Relaxed structures: CaBAsO5

In CaBAsO5, every Ca atom was replaced by Mg, Zn or Cd. Each began in the structure of CaBAsO5, and the atoms and the lattice relaxed within its symmetry.

CaBAsO5 (P3121), unstable to distortion according to a learned potential, relaxed in HSE06 (VASP):
{"group": "P3_121", "cell": {"a": 6.833, "c": 6.903}, "sites": [["As", "3b", 0, 0.4227, "1/6"], ["B", "3a", 0, 0.8967, "2/3"], ["Ca", "3a", 0, 0.4055, "2/3"], ["O", "3b", 0, 0.967, "1/6"], ["O", "6c", 0.1455, 0.6154, 0.3342], ["O", "6c", 0.1583, 0.3472, 0.0241]]}

MgBAsO5 (P3121), unstable to distortion according to a learned potential, relaxed in PBEsol (VASP):
{"group": "P3_121", "cell": {"a": 6.411, "c": 6.967}, "sites": [["As", "3b", 0, 0.454, "1/6"], ["B", "3a", 0, 0.8975, "2/3"], ["Mg", "3a", 0, 0.444, "2/3"], ["O", "3b", 0, 0.9632, "1/6"], ["O", "6c", 0.1563, 0.6564, 0.3391], ["O", "6c", 0.1709, 0.3692, 0.0274]]}

MgBAsO5 (P3121), unstable to distortion according to a learned potential, relaxed in r2SCAN (VASP):
{"group": "P3_121", "cell": {"a": 6.397, "c": 6.963}, "sites": [["As", "3b", 0, 0.4539, "1/6"], ["B", "3a", 0, 0.8982, "2/3"], ["Mg", "3a", 0, 0.4467, "2/3"], ["O", "3b", 0, 0.9639, "1/6"], ["O", "6c", 0.1565, 0.6577, 0.3358], ["O", "6c", 0.17, 0.3694, 0.0291]]}

ZnBAsO5 (P3121), unstable to distortion according to a learned potential, relaxed in PBEsol (VASP):
{"group": "P3_121", "cell": {"a": 6.352, "c": 7.054}, "sites": [["As", "3b", 0, 0.4571, "1/6"], ["B", "3a", 0, 0.8973, "2/3"], ["O", "3b", 0, 0.9656, "1/6"], ["O", "6c", 0.1588, 0.6644, 0.3361], ["O", "6c", 0.1697, 0.3715, 0.0256], ["Zn", "3a", 0, 0.4311, "2/3"]]}

ZnBAsO5 (P3121), unstable to distortion according to a learned potential, relaxed in r2SCAN (VASP):
{"group": "P3_121", "cell": {"a": 6.354, "c": 7.038}, "sites": [["As", "3b", 0, 0.4556, "1/6"], ["B", "3a", 0, 0.8975, "2/3"], ["O", "3b", 0, 0.9661, "1/6"], ["O", "6c", 0.1585, 0.6638, 0.3329], ["O", "6c", 0.1687, 0.3711, 0.0271], ["Zn", "3a", 0, 0.4304, "2/3"]]}

CdBAsO5 (P3121), unstable to distortion according to a learned potential, relaxed in PBEsol (VASP):
{"group": "P3_121", "cell": {"a": 6.674, "c": 6.955}, "sites": [["As", "3b", 0, 0.4346, "1/6"], ["B", "3a", 0, 0.8956, "2/3"], ["Cd", "3a", 0, 0.4037, "2/3"], ["O", "3b", 0, 0.9653, "1/6"], ["O", "6c", 0.1475, 0.6297, 0.3409], ["O", "6c", 0.1635, 0.3562, 0.0238]]}

CdBAsO5 (P3121), unstable to distortion according to a learned potential, relaxed in r2SCAN (VASP):
{"group": "P3_121", "cell": {"a": 6.683, "c": 6.939}, "sites": [["As", "3b", 0, 0.433, "1/6"], ["B", "3a", 0, 0.8962, "2/3"], ["Cd", "3a", 0, 0.4048, "2/3"], ["O", "3b", 0, 0.9651, "1/6"], ["O", "6c", 0.1467, 0.6279, 0.3383], ["O", "6c", 0.1623, 0.3551, 0.0257]]}

CdBAsO5 (P3121), held on the lattice of CaBAsO5, relaxed in HSE06 (VASP):
{"group": "P3_121", "cell": {"a": 6.833, "c": 6.903}, "sites": [["As", "3b", 0, 0.4265, "1/6"], ["B", "3a", 0, 0.8967, "2/3"], ["Cd", "3a", 0, 0.4042, "2/3"], ["O", "3b", 0, 0.9691, "1/6"], ["O", "6c", 0.1484, 0.6239, 0.3326], ["O", "6c", 0.1567, 0.3488, 0.0231]]}

CdBAsO5 (P3121), held on the lattice of CaBAsO5, relaxed in PBEsol (VASP):
{"group": "P3_121", "cell": {"a": 6.81, "c": 6.898}, "sites": [["As", "3b", 0, 0.4305, "1/6"], ["B", "3a", 0, 0.896, "2/3"], ["Cd", "3a", 0, 0.4051, "2/3"], ["O", "3b", 0, 0.968, "1/6"], ["O", "6c", 0.1481, 0.6269, 0.3389], ["O", "6c", 0.1602, 0.3523, 0.0216]]}

CdBAsO5 (P3121), held on the lattice of CaBAsO5, relaxed in r2SCAN (VASP):
{"group": "P3_121", "cell": {"a": 6.82, "c": 6.892}, "sites": [["As", "3b", 0, 0.4288, "1/6"], ["B", "3a", 0, 0.897, "2/3"], ["Cd", "3a", 0, 0.4079, "2/3"], ["O", "3b", 0, 0.9679, "1/6"], ["O", "6c", 0.1472, 0.6249, 0.3362], ["O", "6c", 0.159, 0.3512, 0.0237]]}
